Relaxed structures: Sc3Sb2Se

In Sc3Sb2Se, every Sc atom was replaced by Al, Y or Bi. Each began in the structure of Sc3Sb2Se, and the atoms and the lattice relaxed within its symmetry.

Sc3Sb2Se (Immm), relaxed in PBEsol (our DFT code):
{"group": "Immm", "cell": {"a": 3.989, "b": 5.698, "c": 12.062}, "sites": [["Sb", "4j", 0, 0.5, 0.3299], ["Sc", "2a", 0, 0, 0], ["Sc", "4i", 0, 0, 0.3428], ["Se", "2d", 0, 0.5, 0]]}

Sc3Sb2Se (Immm), relaxed in SG4 (VASP):
{"group": "Immm", "cell": {"a": 3.985, "b": 5.696, "c": 12.067}, "sites": [["Sb", "4j", 0, 0.5, 0.3295], ["Sc", "2a", 0, 0, 0], ["Sc", "4i", 0, 0, 0.3435], ["Se", "2d", 0, 0.5, 0]]}

Sc3Sb2Se (Immm), relaxed in r2SCAN+SOC (our DFT code):
{"group": "Immm", "cell": {"a": 4.047, "b": 5.772, "c": 12.207}, "sites": [["Sb", "4j", 0, 0.5, 0.331], ["Sc", "2a", 0, 0, 0], ["Sc", "4i", 0, 0, 0.3405], ["Se", "2d", 0, 0.5, 0]]}

Sc3Sb2Se (Immm), relaxed in HSE06 (our DFT code):
{"group": "Immm", "cell": {"a": 4.043, "b": 5.743, "c": 12.162}, "sites": [["Sb", "4j", 0, 0.5, 0.3309], ["Sc", "2a", 0, 0, 0], ["Sc", "4i", 0, 0, 0.3407], ["Se", "2d", 0, 0.5, 0]]}

Sc3Sb2Se (Immm), relaxed in HSE12s+SOC (our DFT code):
{"group": "Immm", "cell": {"a": 4.045, "b": 5.746, "c": 12.163}, "sites": [["Sb", "4j", 0, 0.5, 0.3309], ["Sc", "2a", 0, 0, 0], ["Sc", "4i", 0, 0, 0.3408], ["Se", "2d", 0, 0.5, 0]]}

Sc3Sb2Se (Immm), relaxed in optB88-vdW (CP2K):
{"group": "Immm", "cell": {"a": 4.061, "b": 5.788, "c": 12.247}, "sites": [["Sb", "4j", 0, 0.5, 0.3307], ["Sc", "2a", 0, 0, 0], ["Sc", "4i", 0, 0, 0.3417], ["Se", "2d", 0, 0.5, 0]]}

Al3Sb2Se (Immm), unstable to distortion according to a learned potential, relaxed in PBEsol (our DFT code):
{"group": "Immm", "cell": {"a": 3.947, "b": 5.569, "c": 11.898}, "sites": [["Al", "2a", 0, 0, 0], ["Al", "4i", 0, 0, 0.3427], ["Sb", "4j", 0, 0.5, 0.3334], ["Se", "2d", 0, 0.5, 0]]}

Al3Sb2Se (Immm), unstable to distortion according to a learned potential, relaxed in SG4 (VASP):
{"group": "Immm", "cell": {"a": 3.93, "b": 5.554, "c": 11.87}, "sites": [["Al", "2a", 0, 0, 0], ["Al", "4i", 0, 0, 0.3439], ["Sb", "4j", 0, 0.5, 0.3325], ["Se", "2d", 0, 0.5, 0]]}

Al3Sb2Se (Immm), unstable to distortion according to a learned potential, relaxed in HSE12s+SOC (our DFT code):
{"group": "Immm", "cell": {"a": 3.975, "b": 5.578, "c": 11.865}, "sites": [["Al", "2a", 0, 0, 0], ["Al", "4i", 0, 0, 0.3421], ["Sb", "4j", 0, 0.5, 0.3346], ["Se", "2d", 0, 0.5, 0]]}

Y3Sb2Se (Immm), relaxed in PBEsol (our DFT code):
{"group": "Immm", "cell": {"a": 4.227, "b": 6.002, "c": 12.681}, "sites": [["Sb", "4j", 0, 0.5, 0.331], ["Se", "2d", 0, 0.5, 0], ["Y", "2a", 0, 0, 0], ["Y", "4i", 0, 0, 0.3398]]}

Y3Sb2Se (Immm), relaxed in SG4 (VASP):
{"group": "Immm", "cell": {"a": 4.222, "b": 5.996, "c": 12.671}, "sites": [["Sb", "4j", 0, 0.5, 0.3307], ["Se", "2d", 0, 0.5, 0], ["Y", "2a", 0, 0, 0], ["Y", "4i", 0, 0, 0.3404]]}

Y3Sb2Se (Immm), relaxed in HSE12s+SOC (our DFT code):
{"group": "Immm", "cell": {"a": 4.281, "b": 6.056, "c": 12.814}, "sites": [["Sb", "4j", 0, 0.5, 0.3317], ["Se", "2d", 0, 0.5, 0], ["Y", "2a", 0, 0, 0], ["Y", "4i", 0, 0, 0.3384]]}

Bi3Sb2Se (Immm), relaxed in PBEsol (our DFT code):
{"group": "Immm", "cell": {"a": 4.509, "b": 6.232, "c": 12.8}, "sites": [["Bi", "2a", 0, 0, 0], ["Bi", "4i", 0, 0, 0.3375], ["Sb", "4j", 0, 0.5, 0.3291], ["Se", "2d", 0, 0.5, 0]]}

Bi3Sb2Se (Immm), relaxed in SG4 (VASP):
{"group": "Immm", "cell": {"a": 4.569, "b": 6.201, "c": 12.529}, "sites": [["Bi", "2a", 0, 0, 0], ["Bi", "4i", 0, 0, 0.339], ["Sb", "4j", 0, 0.5, 0.3284], ["Se", "2d", 0, 0.5, 0]]}

Bi3Sb2Se (Immm), relaxed in r2SCAN+SOC (our DFT code):
{"group": "Immm", "cell": {"a": 4.456, "b": 6.325, "c": 13.377}, "sites": [["Bi", "2a", 0, 0, 0], ["Bi", "4i", 0, 0, 0.3337], ["Sb", "4j", 0, 0.5, 0.3298], ["Se", "2d", 0, 0.5, 0]]}

Bi3Sb2Se (Immm), relaxed in HSE06 (our DFT code):
{"group": "Immm", "cell": {"a": 4.533, "b": 6.263, "c": 12.843}, "sites": [["Bi", "2a", 0, 0, 0], ["Bi", "4i", 0, 0, 0.3355], ["Sb", "4j", 0, 0.5, 0.3295], ["Se", "2d", 0, 0.5, 0]]}

Bi3Sb2Se (Immm), relaxed in HSE12s+SOC (our DFT code):
{"group": "Immm", "cell": {"a": 4.426, "b": 6.274, "c": 13.361}, "sites": [["Bi", "2a", 0, 0, 0], ["Bi", "4i", 0, 0, 0.3339], ["Sb", "4j", 0, 0.5, 0.3296], ["Se", "2d", 0, 0.5, 0]]}

Bi3Sb2Se (Immm), relaxed in optB88-vdW (CP2K):
{"group": "Immm", "cell": {"a": 4.558, "b": 6.409, "c": 13.436}, "sites": [["Bi", "2a", 0, 0, 0], ["Bi", "4i", 0, 0, 0.336], ["Sb", "4j", 0, 0.5, 0.3294], ["Se", "2d", 0, 0.5, 0]]}

Al3Sb2Se (Immm), held on the lattice of Sc3Sb2Se, relaxed in r2SCAN (our DFT code):
{"group": "Immm", "cell": {"a": 4.048, "b": 5.773, "c": 12.208}, "sites": [["Al", "2a", 0, 0, 0], ["Al", "4i", 0, 0, 0.3404], ["Sb", "4j", 0, 0.5, 0.3362], ["Se", "2d", 0, 0.5, 0]]}

Al3Sb2Se (Immm), held on the lattice of Sc3Sb2Se, relaxed in PBEsol (our DFT code):
{"group": "Immm", "cell": {"a": 3.989, "b": 5.698, "c": 12.063}, "sites": [["Al", "2a", 0, 0, 0], ["Al", "4i", 0, 0, 0.3425], ["Sb", "4j", 0, 0.5, 0.3342], ["Se", "2d", 0, 0.5, 0]]}

Al3Sb2Se (Immm), held on the lattice of Sc3Sb2Se, relaxed in SG4 (VASP):
{"group": "Immm", "cell": {"a": 3.984, "b": 5.696, "c": 12.068}, "sites": [["Al", "2a", 0, 0, 0], ["Al", "4i", 0, 0, 0.3436], ["Sb", "4j", 0, 0.5, 0.3334], ["Se", "2d", 0, 0.5, 0]]}

Al3Sb2Se (Immm), held on the lattice of Sc3Sb2Se, relaxed in HSE12s+SOC (our DFT code):
{"group": "Immm", "cell": {"a": 4.044, "b": 5.745, "c": 12.166}, "sites": [["Al", "2a", 0, 0, 0], ["Al", "4i", 0, 0, 0.3419], ["Sb", "4j", 0, 0.5, 0.3358], ["Se", "2d", 0, 0.5, 0]]}
